Relaxed structures: Ga4NP2As

In Ga4NP2As, every Ga atom was replaced by B, Al or In. Each began in the structure of Ga4NP2As, and the atoms and the lattice relaxed within its symmetry.

Ga4NP2As (Pm), relaxed in r2SCANh:
{"group": "Pm", "cell": {"a": 6.086, "b": 3.707, "c": 6.445, "beta": 90.34}, "sites": [["As", "1a", 0.1312, 0, 0.3363], ["Ga", "1a", 0.0132, 0, 0.7049], ["Ga", "1a", 0.5256, 0, 0.3354], ["Ga", "1b", 0.0139, 0.5, 0.1232], ["Ga", "1b", 0.4477, 0.5, 0.8328], ["N", "1b", 0.1219, 0.5, 0.8336], ["P", "1a", 0.6193, 0, 0.6823], ["P", "1b", 0.6311, 0.5, 0.1514]]}

B4NP2As (Pm), unstable to distortion according to a learned potential, relaxed in PBEsol:
{"group": "Pm", "cell": {"a": 5.088, "b": 3.078, "c": 5.355, "beta": 90.17}, "sites": [["As", "1a", 0.1315, 0, 0.3303], ["B", "1a", 0.0125, 0, 0.7082], ["B", "1a", 0.528, 0, 0.3361], ["B", "1b", 0.012, 0.5, 0.1137], ["B", "1b", 0.4471, 0.5, 0.8367], ["N", "1b", 0.1255, 0.5, 0.8379], ["P", "1a", 0.6164, 0, 0.6817], ["P", "1b", 0.631, 0.5, 0.1554]]}

B4NP2As (Pm), unstable to distortion according to a learned potential, relaxed in r2SCAN+rVV10:
{"group": "Pm", "cell": {"a": 5.103, "b": 3.09, "c": 5.363, "beta": 90.12}, "sites": [["As", "1a", 0.1321, 0, 0.3299], ["B", "1a", 0.0112, 0, 0.7062], ["B", "1a", 0.5272, 0, 0.3357], ["B", "1b", 0.0118, 0.5, 0.1154], ["B", "1b", 0.4491, 0.5, 0.837], ["N", "1b", 0.1257, 0.5, 0.8387], ["P", "1a", 0.6159, 0, 0.681], ["P", "1b", 0.6311, 0.5, 0.1561]]}

B4NP2As (Pm), unstable to distortion according to a learned potential, relaxed in HSE06:
{"group": "Pm", "cell": {"a": 5.088, "b": 3.08, "c": 5.356, "beta": 90.14}, "sites": [["As", "1a", 0.132, 0, 0.3298], ["B", "1a", 0.0124, 0, 0.7076], ["B", "1a", 0.5276, 0, 0.3361], ["B", "1b", 0.0122, 0.5, 0.1142], ["B", "1b", 0.4475, 0.5, 0.837], ["N", "1b", 0.1256, 0.5, 0.8382], ["P", "1a", 0.6158, 0, 0.6814], ["P", "1b", 0.6309, 0.5, 0.1557]]}

B4NP2As (Pm), unstable to distortion according to a learned potential, relaxed in r2SCANh:
{"group": "Pm", "cell": {"a": 5.099, "b": 3.088, "c": 5.36, "beta": 90.11}, "sites": [["As", "1a", 0.1322, 0, 0.3297], ["B", "1a", 0.0115, 0, 0.7063], ["B", "1a", 0.527, 0, 0.3358], ["B", "1b", 0.012, 0.5, 0.1153], ["B", "1b", 0.4488, 0.5, 0.837], ["N", "1b", 0.1257, 0.5, 0.8388], ["P", "1a", 0.6157, 0, 0.6809], ["P", "1b", 0.631, 0.5, 0.1561]]}

Al4NP2As (Pm), relaxed in r2SCAN:
{"group": "Pm", "cell": {"a": 6.042, "b": 3.692, "c": 6.453, "beta": 90.34}, "sites": [["Al", "1a", 0.0187, 0, 0.7111], ["Al", "1a", 0.5259, 0, 0.3343], ["Al", "1b", 0.0177, 0.5, 0.119], ["Al", "1b", 0.4412, 0.5, 0.831], ["As", "1a", 0.1271, 0, 0.3394], ["N", "1b", 0.1218, 0.5, 0.8356], ["P", "1a", 0.6205, 0, 0.6828], ["P", "1b", 0.6312, 0.5, 0.1467]]}

Al4NP2As (Pm), relaxed in PBEsol:
{"group": "Pm", "cell": {"a": 6.024, "b": 3.683, "c": 6.457, "beta": 90.47}, "sites": [["Al", "1a", 0.0196, 0, 0.7139], ["Al", "1a", 0.5279, 0, 0.3348], ["Al", "1b", 0.0185, 0.5, 0.1178], ["Al", "1b", 0.4396, 0.5, 0.8296], ["As", "1a", 0.1264, 0, 0.3411], ["N", "1b", 0.1201, 0.5, 0.8341], ["P", "1a", 0.6209, 0, 0.6838], ["P", "1b", 0.6309, 0.5, 0.1448]]}

Al4NP2As (Pm), relaxed in r2SCAN+rVV10:
{"group": "Pm", "cell": {"a": 6.033, "b": 3.684, "c": 6.444, "beta": 90.36}, "sites": [["Al", "1a", 0.0188, 0, 0.7115], ["Al", "1a", 0.5261, 0, 0.3344], ["Al", "1b", 0.0178, 0.5, 0.119], ["Al", "1b", 0.4409, 0.5, 0.8307], ["As", "1a", 0.1269, 0, 0.3398], ["N", "1b", 0.1215, 0.5, 0.8353], ["P", "1a", 0.6208, 0, 0.6829], ["P", "1b", 0.6312, 0.5, 0.1464]]}

Al4NP2As (Pm), relaxed in HSE06:
{"group": "Pm", "cell": {"a": 6.032, "b": 3.688, "c": 6.452, "beta": 90.4}, "sites": [["Al", "1a", 0.0188, 0, 0.712], ["Al", "1a", 0.5271, 0, 0.3345], ["Al", "1b", 0.0182, 0.5, 0.1184], ["Al", "1b", 0.4402, 0.5, 0.8308], ["As", "1a", 0.1271, 0, 0.3397], ["N", "1b", 0.1212, 0.5, 0.8353], ["P", "1a", 0.6203, 0, 0.6833], ["P", "1b", 0.6311, 0.5, 0.1461]]}

Al4NP2As (Pm), relaxed in r2SCANh:
{"group": "Pm", "cell": {"a": 6.033, "b": 3.684, "c": 6.445, "beta": 90.34}, "sites": [["Al", "1a", 0.0188, 0, 0.7111], ["Al", "1a", 0.5259, 0, 0.3344], ["Al", "1b", 0.0178, 0.5, 0.1189], ["Al", "1b", 0.4409, 0.5, 0.8311], ["As", "1a", 0.1271, 0, 0.3394], ["N", "1b", 0.1218, 0.5, 0.8357], ["P", "1a", 0.6205, 0, 0.6828], ["P", "1b", 0.6312, 0.5, 0.1466]]}

In4NP2As (Pm), relaxed in r2SCAN+rVV10:
{"group": "Pm", "cell": {"a": 6.59, "b": 4.011, "c": 7.013, "beta": 90.41}, "sites": [["As", "1a", 0.1304, 0, 0.3406], ["In", "1a", 0.013, 0, 0.7046], ["In", "1a", 0.5252, 0, 0.3352], ["In", "1b", 0.0142, 0.5, 0.1282], ["In", "1b", 0.4502, 0.5, 0.8298], ["N", "1b", 0.1187, 0.5, 0.8317], ["P", "1a", 0.6217, 0, 0.681], ["P", "1b", 0.6306, 0.5, 0.1489]]}

In4NP2As (Pm), relaxed in HSE06:
{"group": "Pm", "cell": {"a": 6.599, "b": 4.024, "c": 7.032, "beta": 90.39}, "sites": [["As", "1a", 0.1302, 0, 0.3397], ["In", "1a", 0.0131, 0, 0.7042], ["In", "1a", 0.5252, 0, 0.3351], ["In", "1b", 0.0142, 0.5, 0.1277], ["In", "1b", 0.4506, 0.5, 0.8304], ["N", "1b", 0.1193, 0.5, 0.8324], ["P", "1a", 0.621, 0, 0.6809], ["P", "1b", 0.6304, 0.5, 0.1495]]}

In4NP2As (Pm), relaxed in r2SCANh:
{"group": "Pm", "cell": {"a": 6.594, "b": 4.017, "c": 7.018, "beta": 90.38}, "sites": [["As", "1a", 0.1302, 0, 0.3399], ["In", "1a", 0.0132, 0, 0.7041], ["In", "1a", 0.5247, 0, 0.335], ["In", "1b", 0.014, 0.5, 0.1282], ["In", "1b", 0.4508, 0.5, 0.8303], ["N", "1b", 0.1193, 0.5, 0.8323], ["P", "1a", 0.6213, 0, 0.6807], ["P", "1b", 0.6304, 0.5, 0.1495]]}

Al4NP2As (Pm), held on the lattice of Ga4NP2As, relaxed in r2SCAN:
{"group": "Pm", "cell": {"a": 6.097, "b": 3.715, "c": 6.46, "beta": 90.34}, "sites": [["Al", "1a", 0.0181, 0, 0.7104], ["Al", "1a", 0.5255, 0, 0.3342], ["Al", "1b", 0.017, 0.5, 0.1189], ["Al", "1b", 0.4409, 0.5, 0.8316], ["As", "1a", 0.1281, 0, 0.3381], ["N", "1b", 0.1226, 0.5, 0.8358], ["P", "1a", 0.6201, 0, 0.6835], ["P", "1b", 0.6317, 0.5, 0.1475]]}

Al4NP2As (Pm), held on the lattice of Ga4NP2As, relaxed in PBEsol:
{"group": "Pm", "cell": {"a": 6.079, "b": 3.707, "c": 6.448, "beta": 90.44}, "sites": [["Al", "1a", 0.019, 0, 0.7131], ["Al", "1a", 0.5275, 0, 0.3349], ["Al", "1b", 0.0174, 0.5, 0.1176], ["Al", "1b", 0.4391, 0.5, 0.8301], ["As", "1a", 0.1278, 0, 0.3395], ["N", "1b", 0.1209, 0.5, 0.8339], ["P", "1a", 0.6207, 0, 0.685], ["P", "1b", 0.6315, 0.5, 0.1459]]}

Al4NP2As (Pm), held on the lattice of Ga4NP2As, relaxed in r2SCAN+rVV10:
{"group": "Pm", "cell": {"a": 6.082, "b": 3.703, "c": 6.442, "beta": 90.37}, "sites": [["Al", "1a", 0.0183, 0, 0.7109], ["Al", "1a", 0.5257, 0, 0.3344], ["Al", "1b", 0.017, 0.5, 0.1188], ["Al", "1b", 0.4405, 0.5, 0.8311], ["As", "1a", 0.128, 0, 0.3387], ["N", "1b", 0.1221, 0.5, 0.8353], ["P", "1a", 0.6206, 0, 0.6837], ["P", "1b", 0.6317, 0.5, 0.1472]]}

Al4NP2As (Pm), held on the lattice of Ga4NP2As, relaxed in HSE06:
{"group": "Pm", "cell": {"a": 6.102, "b": 3.721, "c": 6.471, "beta": 90.37}, "sites": [["Al", "1a", 0.0182, 0, 0.711], ["Al", "1a", 0.5266, 0, 0.3343], ["Al", "1b", 0.0173, 0.5, 0.1182], ["Al", "1b", 0.4401, 0.5, 0.8316], ["As", "1a", 0.1283, 0, 0.338], ["N", "1b", 0.1223, 0.5, 0.8358], ["P", "1a", 0.6196, 0, 0.6839], ["P", "1b", 0.6316, 0.5, 0.1472]]}

Al4NP2As (Pm), held on the lattice of Ga4NP2As, relaxed in r2SCANh:
{"group": "Pm", "cell": {"a": 6.086, "b": 3.707, "c": 6.446, "beta": 90.34}, "sites": [["Al", "1a", 0.0183, 0, 0.7104], ["Al", "1a", 0.5255, 0, 0.3343], ["Al", "1b", 0.0171, 0.5, 0.1187], ["Al", "1b", 0.4406, 0.5, 0.8315], ["As", "1a", 0.1282, 0, 0.3381], ["N", "1b", 0.1225, 0.5, 0.8358], ["P", "1a", 0.6202, 0, 0.6836], ["P", "1b", 0.6317, 0.5, 0.1475]]}
